Relaxed structures: In6N2P3As

In In6N2P3As, one As atom in 4 was replaced by Si, Sb or Te. All runs used one cell of 48 atoms, in which the atoms and the lattice relaxed.

In6N2P3As (Cm), relaxed in r2SCAN+D4:
{"group": "Cm", "cell": {"a": 6.834, "b": 11.924, "c": 6.869, "beta": 108.88}, "sites": [["As", "2a", 0.0428, 0, 0.1176], ["In", "2a", 0.1322, 0.5, 0.0199], ["In", "2a", 0.1658, 0, 0.512], ["In", "4b", 0.1523, 0.3344, 0.4613], ["In", "4b", 0.1972, 0.1918, 0.021], ["N", "4b", 0.0423, 0.3351, 0.124], ["P", "2a", 0.047, 0.5, 0.6291], ["P", "4b", 0.0392, 0.1739, 0.6294]]}

Si substituting for As in In6N2P3As (Cm), 1 in 4, spin-polarized, relaxed in r2SCAN:
48
Lattice="-5.7326 5.9659 6.5184 -5.7326 -5.9659 6.5184 8.0161 -5.9659 6.5103" pbc="T T T"
P -1.131 -2.076 2.422
In -2.273 0 3.188
In 1.143 -1.975 3.515
N -2.296 -4 5.713
N 4.579 -4.006 5.707
N 1.127 -1.97 5.706
As -2.317 0 5.761
In 3.312 -2.229 6.341
In -0.156 -3.673 6.369
In -3.601 -2.291 6.381
In 0.289 0 6.381
In -3.601 2.291 6.381
P 0.018 -8.042 8.928
P -3.463 -5.966 8.945
P 3.395 -5.966 8.928
P -6.863 -3.89 8.94
P 0.018 -3.89 8.928
P -3.419 -2.078 8.939
P 3.449 -2.081 8.928
P -6.922 0 8.928
P -0.027 0 8.936
P -3.419 2.078 8.939
In -1.104 -5.966 9.712
In -4.569 0 9.683
In 2.289 -7.943 10.033
In -4.59 -3.991 10.034
In 2.289 -3.989 10.033
In -8.032 -1.972 10.033
In -1.143 -1.974 10.033
In -8.032 1.972 10.033
In -1.143 1.974 10.033
N 2.29 -7.942 12.227
N -4.606 -3.996 12.224
N 2.29 -3.99 12.227
N -8.028 -1.966 12.231
N -1.154 -1.96 12.225
Si -1.182 -5.966 12.257
As -4.615 0 12.263
In 1.367 -5.966 12.849
In 0.978 -9.641 12.892
In -2.42 -3.737 12.859
In -5.889 -2.293 12.888
In 0.978 -2.291 12.892
In -8.872 0 12.905
In -2.007 0 12.895
P -2.284 -3.885 15.446
In -3.406 -5.966 16.221
As -3.46 -5.966 18.8

Si substituting for As in In6N2P3As (Cm), 1 in 4, spin-polarized, relaxed in PBEsol:
48
Lattice="-5.7054 5.9411 6.4903 -5.7054 -5.9411 6.4903 7.9793 -5.9411 6.4833" pbc="T T T"
P -1.124 -2.068 2.409
In -2.262 0 3.175
In 1.14 -1.967 3.501
N -2.285 -3.984 5.69
N 4.556 -3.989 5.685
N 1.124 -1.961 5.684
As -2.306 0 5.744
In -0.157 -3.655 6.341
In 3.295 -2.223 6.312
In -3.585 -2.285 6.353
In 0.294 0 6.353
In -3.585 2.285 6.353
P 0.021 -8.008 8.887
P -3.448 -5.941 8.903
P 3.376 -5.941 8.889
P -6.829 -3.873 8.899
P 0.021 -3.875 8.887
P -3.4 -2.069 8.898
P 3.435 -2.073 8.885
P -6.896 0 8.883
P -0.029 0 8.895
P -3.4 2.069 8.898
In -4.551 0 9.639
In -1.1 -5.941 9.673
In 2.28 -7.91 9.993
In -4.565 -3.974 9.991
In 2.28 -3.972 9.993
In -7.993 -1.964 9.991
In -1.135 -1.967 9.991
In -7.993 1.964 9.991
In -1.135 1.967 9.991
N 2.28 -7.907 12.179
Si -1.177 -5.941 12.211
N -4.581 -3.98 12.174
N 2.28 -3.975 12.179
N -7.99 -1.957 12.181
N -1.149 -1.953 12.176
As -4.595 0 12.214
In 0.971 -9.596 12.836
In 1.364 -5.941 12.793
In -2.41 -3.718 12.802
In -5.862 -2.287 12.832
In 0.971 -2.286 12.836
In -8.827 0 12.85
In -1.994 0 12.84
P -2.27 -3.868 15.375
In -3.387 -5.941 16.151
As -3.446 -5.941 18.726

Si substituting for As in In6N2P3As (Cm), 1 in 4, spin-polarized, relaxed in r2SCAN+D4:
48
Lattice="-5.7143 5.9467 6.4984 -5.7143 -5.9467 6.4984 7.9888 -5.9467 6.4889" pbc="T T T"
P -1.127 -2.07 2.413
In -2.266 0 3.18
In 1.139 -1.968 3.504
N -2.289 -3.987 5.696
N 4.563 -3.993 5.689
N 1.123 -1.964 5.689
As -2.31 0 5.747
In -0.157 -3.66 6.349
In 3.3 -2.223 6.32
In -3.59 -2.284 6.361
In 0.289 0 6.361
In -3.59 2.284 6.361
P 0.017 -8.016 8.898
P -3.453 -5.947 8.915
P 3.381 -5.947 8.897
P -6.841 -3.877 8.911
P 0.017 -3.877 8.898
P -3.409 -2.072 8.91
P 3.437 -2.075 8.897
P -6.902 0 8.897
P -0.029 0 8.906
P -3.409 2.072 8.91
In -1.101 -5.947 9.684
In -4.556 0 9.654
In 2.28 -7.917 10.001
In -4.575 -3.978 10.003
In 2.28 -3.977 10.001
In -8.006 -1.966 10.002
In -1.14 -1.968 10.002
In -8.006 1.966 10.002
In -1.14 1.968 10.002
N 2.282 -7.916 12.19
Si -1.18 -5.947 12.223
N -4.591 -3.983 12.187
N 2.282 -3.977 12.19
N -8.003 -1.959 12.194
N -1.152 -1.954 12.188
As -4.602 0 12.228
In 1.363 -5.947 12.807
In -2.415 -3.724 12.818
In -5.871 -2.286 12.847
In 0.972 -9.608 12.851
In 0.972 -2.285 12.851
In -8.842 0 12.865
In -2 0 12.854
P -2.278 -3.872 15.395
In -3.396 -5.947 16.172
As -3.451 -5.947 18.745

Sb substituting for As in In6N2P3As (Cm), 1 in 4, relaxed in r2SCAN:
48
Lattice="-5.705 5.9996 6.5084 -5.705 -5.9996 6.5084 8.0511 -5.9996 6.5652" pbc="T T T"
P -1.113 -2.081 2.422
In -2.251 0 3.186
In 1.173 -1.985 3.515
N -2.281 -4.029 5.7
N 4.604 -4.044 5.744
N 1.136 -1.992 5.714
As -2.292 0 5.757
In -0.152 -3.701 6.376
In 3.245 -2.396 6.435
In -3.552 -2.312 6.388
In 0.306 0 6.398
In -3.552 2.312 6.388
P 0.079 -8.108 8.931
P -3.449 -6 8.906
P -6.818 -3.919 8.93
P 0.079 -3.892 8.931
P -3.373 -2.084 8.95
P -0.001 0 8.949
P -3.373 2.084 8.95
P 3.447 -6 8.984
P 3.485 -2.101 8.986
P -6.842 0 8.962
In -1.066 -6 9.573
In -4.493 0 9.737
In -4.532 -4.014 10.023
In -7.979 -1.99 10.004
In -1.094 -1.99 10.048
In -7.979 1.99 10.004
In -1.094 1.99 10.048
In 2.342 -7.977 10.085
In 2.342 -4.022 10.085
N -4.569 -4.008 12.223
N -7.986 -1.971 12.209
N 2.369 -7.991 12.285
Sb -1.12 -6 12.289
N 2.369 -4.009 12.285
N -1.101 -1.956 12.252
As -4.549 0 12.305
In 1.042 -9.7 12.939
In -2.46 -3.604 12.944
In -5.857 -2.299 12.884
In 1.042 -2.299 12.939
In -8.861 0 12.868
In -1.945 0 12.937
In 1.597 -6 12.987
P -2.22 -3.899 15.494
In -3.352 -6 16.216
As -3.403 -6 18.788

Sb substituting for As in In6N2P3As (Cm), 1 in 4, relaxed in PBEsol:
48
Lattice="-5.6757 5.9764 6.4779 -5.6757 -5.9764 6.4779 8.0149 -5.9764 6.539" pbc="T T T"
P -1.104 -2.072 2.408
In -2.239 0 3.172
In 1.172 -1.978 3.5
N -2.27 -4.014 5.675
N 4.584 -4.028 5.722
N 1.132 -1.982 5.691
As -2.28 0 5.738
In -0.153 -3.683 6.346
In 3.228 -2.391 6.407
In -3.535 -2.306 6.358
In 0.312 0 6.37
In -3.535 2.306 6.358
P 0.086 -8.077 8.889
P -3.432 -5.976 8.864
P 3.431 -5.976 8.943
P -6.779 -3.904 8.886
P 0.086 -3.876 8.889
P -3.352 -2.075 8.907
P 3.473 -2.092 8.943
P -6.811 0 8.917
P -0.004 0 8.907
P -3.352 2.075 8.907
In -1.056 -5.976 9.528
In -4.47 0 9.697
In 2.337 -7.946 10.043
In -4.503 -3.998 9.978
In 2.337 -4.006 10.043
In -7.936 -1.984 9.957
In -1.083 -1.984 10.005
In -7.936 1.984 9.957
In -1.083 1.984 10.005
N 2.36 -7.958 12.234
Sb -1.113 -5.976 12.24
N -4.543 -3.995 12.169
N 2.36 -3.994 12.234
N -7.946 -1.962 12.153
N -1.092 -1.948 12.2
As -4.525 0 12.261
In -5.828 -2.294 12.824
In -8.813 0 12.807
In 1.038 -9.658 12.881
In 1.596 -5.976 12.931
In -2.447 -3.586 12.885
In 1.038 -2.295 12.881
In -1.927 0 12.88
P -2.203 -3.884 15.421
In -3.333 -5.976 16.141
As -3.384 -5.976 18.708

Sb substituting for As in In6N2P3As (Cm), 1 in 4, relaxed in r2SCAN+D4:
48
Lattice="-5.684 5.981 6.4871 -5.684 -5.981 6.4871 8.025 -5.981 6.5469" pbc="T T T"
P -1.107 -2.075 2.412
In -2.241 0 3.177
In 1.171 -1.979 3.504
N -2.273 -4.016 5.682
N 4.589 -4.031 5.728
N 1.133 -1.985 5.698
As -2.284 0 5.742
In -0.152 -3.689 6.355
In 3.233 -2.39 6.416
In -3.54 -2.306 6.367
In 0.307 0 6.379
In -3.54 2.306 6.367
P 0.083 -8.083 8.901
P -3.436 -5.981 8.875
P -6.791 -3.906 8.899
P 0.083 -3.879 8.901
P -3.358 -2.078 8.92
P -6.817 0 8.932
P 0 0 8.921
P -3.358 2.078 8.92
P 3.438 -5.981 8.957
P 3.476 -2.095 8.958
In -1.06 -5.981 9.542
In -4.474 0 9.708
In -4.513 -4.002 9.991
In -7.949 -1.984 9.972
In -1.087 -1.984 10.018
In -7.949 1.984 9.972
In -1.087 1.984 10.018
In 2.337 -7.952 10.055
In 2.337 -4.01 10.055
N 2.363 -7.966 12.249
N -4.551 -3.996 12.185
N 2.363 -3.996 12.249
N -7.957 -1.965 12.17
N -1.095 -1.95 12.215
Sb -1.114 -5.981 12.253
As -4.531 0 12.27
In -5.836 -2.292 12.842
In -8.828 0 12.825
In 1.04 -9.668 12.899
In 1.595 -5.981 12.948
In -2.451 -3.591 12.904
In 1.04 -2.294 12.899
In -1.935 0 12.898
P -2.208 -3.886 15.445
In -3.337 -5.981 16.167
As -3.389 -5.981 18.733

Te substituting for As in In6N2P3As (Cm), 1 in 4, relaxed in r2SCAN:
48
Lattice="-5.7312 6.0169 6.4901 -5.7312 -6.0169 6.4901 8.0826 -6.0169 6.542" pbc="T T T"
P -1.122 -2.08 2.415
In -2.268 0 3.186
In 1.165 -2.004 3.502
N -2.288 -4.044 5.683
N 4.621 -4.049 5.724
N 1.145 -2.011 5.706
As -2.298 0 5.757
In -0.162 -3.727 6.356
In 3.199 -2.496 6.436
In -3.559 -2.324 6.36
In 0.311 0 6.371
In -3.559 2.324 6.36
P 0.073 -8.131 8.928
P -3.47 -6.017 8.908
P -6.854 -3.937 8.905
P 0.073 -3.902 8.928
P -3.398 -2.086 8.922
P 3.505 -2.086 8.949
P -6.89 0 8.91
P -0.007 0 8.925
P -3.398 2.086 8.922
P 3.465 -6.017 8.951
In -1.082 -6.017 9.508
In -4.536 0 9.698
In 2.359 -8.007 10.033
In -4.566 -4.013 9.992
In 2.359 -4.027 10.033
In -8.009 -2 9.968
In -1.118 -1.986 10.008
In -8.009 2 9.968
In -1.118 1.986 10.008
N 2.377 -8.022 12.231
N -4.586 -4.006 12.197
N 2.377 -4.012 12.231
N -8.02 -1.973 12.173
N -1.11 -1.968 12.215
Te -1.125 -6.017 12.295
As -4.566 0 12.269
In -5.893 -2.29 12.846
In -8.895 0 12.835
In 1.047 -9.731 12.889
In 1.724 -6.017 12.945
In -2.532 -3.521 12.927
In 1.047 -2.302 12.889
In -1.95 0 12.891
P -2.227 -3.931 15.439
In -3.391 -6.017 16.178
As -3.411 -6.017 18.75

Te substituting for As in In6N2P3As (Cm), 1 in 4, relaxed in PBEsol:
48
Lattice="-5.7003 5.9915 6.4621 -5.7003 -5.9915 6.4621 8.0403 -5.9915 6.5147" pbc="T T T"
P -1.113 -2.069 2.4
In -2.257 0 3.169
In 1.161 -1.995 3.488
N -2.274 -4.024 5.657
N 4.6 -4.028 5.701
N 1.141 -2 5.684
As -2.289 0 5.736
In -0.161 -3.706 6.332
In -3.538 -2.316 6.332
In 0.315 0 6.345
In -3.538 2.316 6.332
In 3.185 -2.483 6.409
P 0.077 -8.096 8.887
P -3.461 -5.992 8.864
P 3.443 -5.992 8.906
P -6.813 -3.922 8.862
P 0.077 -3.887 8.887
P -3.382 -2.075 8.881
P 3.485 -2.073 8.907
P -6.86 0 8.867
P -0.014 0 8.883
P -3.382 2.075 8.881
In -1.081 -5.992 9.472
In -4.517 0 9.659
In -4.539 -3.996 9.95
In -7.966 -1.994 9.923
In -7.966 1.994 9.923
In 2.351 -7.974 9.99
In 2.351 -4.009 9.99
In -1.113 -1.981 9.965
In -1.113 1.981 9.965
N -4.56 -3.992 12.147
N -7.974 -1.968 12.12
N 2.366 -7.988 12.181
N 2.366 -3.995 12.181
N -1.101 -1.964 12.163
As -4.544 0 12.225
Te -1.12 -5.992 12.254
In 1.041 -9.685 12.835
In -5.862 -2.286 12.794
In 1.041 -2.298 12.835
In -8.834 0 12.774
In -1.932 0 12.831
In 1.722 -5.992 12.894
In -2.515 -3.508 12.871
P -2.215 -3.919 15.369
In -3.378 -5.992 16.115
As -3.395 -5.992 18.686

Te substituting for As in In6N2P3As (Cm), 1 in 4, relaxed in r2SCAN+D4:
48
Lattice="-5.7098 5.9978 6.4691 -5.7098 -5.9978 6.4691 8.0546 -5.9978 6.5226" pbc="T T T"
P -1.118 -2.073 2.406
In -2.259 0 3.177
In 1.161 -1.997 3.491
N -2.279 -4.031 5.666
N 4.607 -4.035 5.708
N 1.141 -2.004 5.69
As -2.291 0 5.743
In -0.161 -3.714 6.336
In -3.546 -2.318 6.34
In 0.312 0 6.35
In -3.546 2.318 6.34
In 3.187 -2.489 6.417
P 0.076 -8.106 8.898
P -3.458 -5.998 8.877
P 3.452 -5.998 8.922
P -6.827 -3.925 8.875
P 0.076 -3.889 8.898
P -3.384 -2.079 8.892
P 3.494 -2.079 8.919
P -6.866 0 8.878
P -0.007 0 8.894
P -3.384 2.079 8.892
In -1.077 -5.998 9.479
In -4.52 0 9.669
In -7.978 -1.993 9.936
In -7.978 1.993 9.936
In 2.353 -7.982 10.002
In -4.549 -4.001 9.96
In 2.353 -4.013 10.002
In -1.113 -1.98 9.977
In -1.113 1.98 9.977
N -7.989 -1.966 12.135
N 2.37 -7.998 12.195
N -4.569 -3.994 12.159
N 2.37 -3.998 12.195
N -1.103 -1.962 12.177
As -4.548 0 12.234
Te -1.119 -5.998 12.26
In 1.044 -9.699 12.849
In -5.871 -2.284 12.805
In 1.044 -2.296 12.849
In -8.86 0 12.792
In 1.723 -5.998 12.904
In -2.523 -3.509 12.886
In -1.939 0 12.85
P -2.215 -3.919 15.389
In -3.377 -5.998 16.128
As -3.398 -5.998 18.695
